Relaxed structures: GeSb4Te7

One point defect at a time was put into GeSb4Te7: Te vacancy (site 3 of 4); Te interstitial. The perfect cell has 36 atoms. Its lattice was held, and the atoms relaxed.

GeSb4Te7 (P-3m1), relaxed in PBE (VASP):
{"group": "P-3m1", "cell": {"a": 4.32, "c": 24.36}, "sites": [["Ge", "1a", 0, 0, 0], ["Sb", "2d", "1/3", "2/3", 0.1523], ["Sb", "2d", "1/3", "2/3", 0.4182], ["Te", "1b", 0, 0, 0.5], ["Te", "2c", 0, 0, 0.2224], ["Te", "2d", "1/3", "2/3", 0.6521], ["Te", "2d", "1/3", "2/3", 0.9304]]}

A neutral Te vacancy (site 3 of 4) in GeSb4Te7 (P-3m1), 36-atom cell, relaxed in PBE (VASP):
{"group": "P31m", "cell": {"a": 7.482, "c": 24.36}, "sites": [["Ge", "1a", 0, 0, 0.995], ["Ge", "2b", "1/3", "2/3", 0], ["Sb", "3c", 0, 0.3343, 0.4203], ["Sb", "3c", 0, 0.3347, 0.1504], ["Sb", "3c", 0, 0.6676, 0.584], ["Sb", "3c", 0, 0.681, 0.8467], ["Te", "1a", 0, 0, 0.2194], ["Te", "1a", 0, 0, 0.5024], ["Te", "2b", "1/3", "2/3", 0.2206], ["Te", "2b", "1/3", "2/3", 0.5015], ["Te", "2b", "1/3", "2/3", 0.7814], ["Te", "3c", 0, 0.3313, 0.654], ["Te", "3c", 0, 0.34, 0.9287], ["Te", "3c", 0, 0.6665, 0.3498], ["Te", "3c", 0, 0.668, 0.0675]]}

A neutral Te interstitial in GeSb4Te7 (P-3m1), 36-atom cell, relaxed in PBE (VASP):
37
Lattice="0 0 7.4817 -6.4793 0 3.7409 0 -24.3603 0" pbc="T T T"
Te -2.107 -1.9 1.295
Sb -2.096 -20.984 1.371
Te -4.272 -22.942 2.574
Sb -4.279 -3.864 2.556
Te -1.064 -15.879 2.831
Te -2.136 -11.797 3.596
Te -2.132 -19.278 3.844
Te -6.441 -19.244 3.815
Te -6.426 -5.57 3.769
Te -2.103 -5.569 3.765
Ge -2.12 -0.242 3.832
Ge -6.434 -0.234 3.859
Sb -4.171 -13.96 4.74
Sb -0.026 -13.719 4.817
Te -4.268 -8.197 4.829
Te -4.262 -1.902 5.032
Sb -4.284 -20.96 5.109
Te -4.955 -16.53 5.874
Sb -2.122 -9.91 6.081
Sb -6.458 -9.839 6.073
Te -1.925 -15.465 6.19
Te -6.416 -22.961 6.317
Te -2.121 -22.941 6.314
Sb -6.436 -3.864 6.293
Sb -2.117 -3.875 6.296
Te -4.283 -11.844 7.247
Te -4.272 -5.571 7.506
Te -4.239 -19.326 7.634
Ge -4.295 -0.234 7.596
Sb -2.241 -13.732 8.535
Te -6.436 -8.181 8.588
Te -2.115 -8.172 8.585
Te -6.428 -1.902 8.775
Sb -6.47 -20.971 8.878
Te -4.361 -15.474 9.64
Sb -4.294 -9.895 9.798
Te -6.38 -11.88 11.07
